Crystal record: AuAg9InSn (Pm)

The starting structure is that of Ag3In (Pm-3m), with 1/3 of the In replaced by Au and 1/3 of the In replaced by Sn in one ordered arrangement.

VASP relaxed the cell in PBEsol, with PBE PAW potentials (Ag, In_d, Sn_d, Au), a 500 eV cutoff, Gaussian smearing of 0.1 eV. A copy was also relaxed with the machine-learned potential MACE-MPA-0.

Computing times, on virtual CPUs of a shared server
Method | k-points | One run
PBEsol (VASP) | 5×7×4 | 4.4 min on 2 CPUs
r2SCAN (VASP) | 5×7×4 | 6.4 min on 6 CPUs
MACE-MPA-0 | n/a | under 1 s on 1 CPU
One run is the wall time to compute the 12-atom cell from scratch, at fixed geometry with those k-points, plus any analysis of its bands, orbitals and charges, which differs between methods.

The relaxed crystal lies within 0.1 Å of the higher symmetry Amm2. In a test of crystals so near a higher symmetry, about one in twenty had stopped over 1 meV per atom short of its minimum. The density of states is a broadened average over interpolated bands, and can be 20% or more from the value at the Fermi level itself.

data_AuAg9InSn
_symmetry_space_group_name_H-M 'Pm'
_symmetry_Int_Tables_number 6
_cell_length_a 5.87
_cell_length_b 4.083
_cell_length_c 9.225
_cell_angle_alpha 90
_cell_angle_beta 108.16
_cell_angle_gamma 90
loop_
_atom_site_label
_atom_site_fract_x
_atom_site_fract_y
_atom_site_fract_z
Ag1 0.1625 0.5 0.8373
Ag2 0.5002 0 0.0008
Ag3 0.3291 0.5 0.1638
Ag4 0.836 0.5 0.164
Ag5 0.1659 0 0.3299
Ag6 0.9974 0.5 0.4987
Ag7 0.502 0.5 0.4989
Ag8 0.834 0 0.6691
Ag9 0.6729 0.5 0.8375
In1 0.6657 0 0.3293
Sn1 0.3342 0 0.6694
Au1 0.0002 0 0.0012

Method | Formation energy (eV/atom) | Volume per atom (Å³) | Bulk modulus (GPa) | Density of states within 0.4 eV of E_F (states/eV per atom)
PBEsol | −0.043 | 17.51 | n/a | 0.30
MACE-MPA-0 | −0.036 | 18.82 | 74 | n/a

It has no band gap in PBEsol.

At 0 K, MACE-MPA-0 finds no imaginary vibration in a supercell of 48 atoms.